Relaxed structures: Ge3C

Hydrostatic pressure was applied to Ge3C. The atoms and the lattice relaxed at each pressure.

Ge3C (R3m), at 4 GPa, relaxed in PBE (Quantum ESPRESSO):
{"group": "R3m", "cell": {"a": 3.601, "c": 18.196}, "sites": [["C", "3a", 0, 0, 0.8761], ["Ge", "3a", 0, 0, 0.3772], ["Ge", "3a", 0, 0, 0.5113], ["Ge", "3a", 0, 0, 0.9855]]}

Ge3C (R3m), at 8 GPa, relaxed in PBE (Quantum ESPRESSO):
{"group": "R3m", "cell": {"a": 3.544, "c": 18.065}, "sites": [["C", "3a", 0, 0, 0.1243], ["Ge", "3a", 0, 0, 0.0149], ["Ge", "3a", 0, 0, 0.4888], ["Ge", "3a", 0, 0, 0.622]]}

Ge3C (R3m), at 12 GPa, relaxed in PBE (Quantum ESPRESSO):
{"group": "R3m", "cell": {"a": 3.492, "c": 17.979}, "sites": [["C", "3a", 0, 0, 0.1246], ["Ge", "3a", 0, 0, 0.0154], ["Ge", "3a", 0, 0, 0.4888], ["Ge", "3a", 0, 0, 0.6212]]}
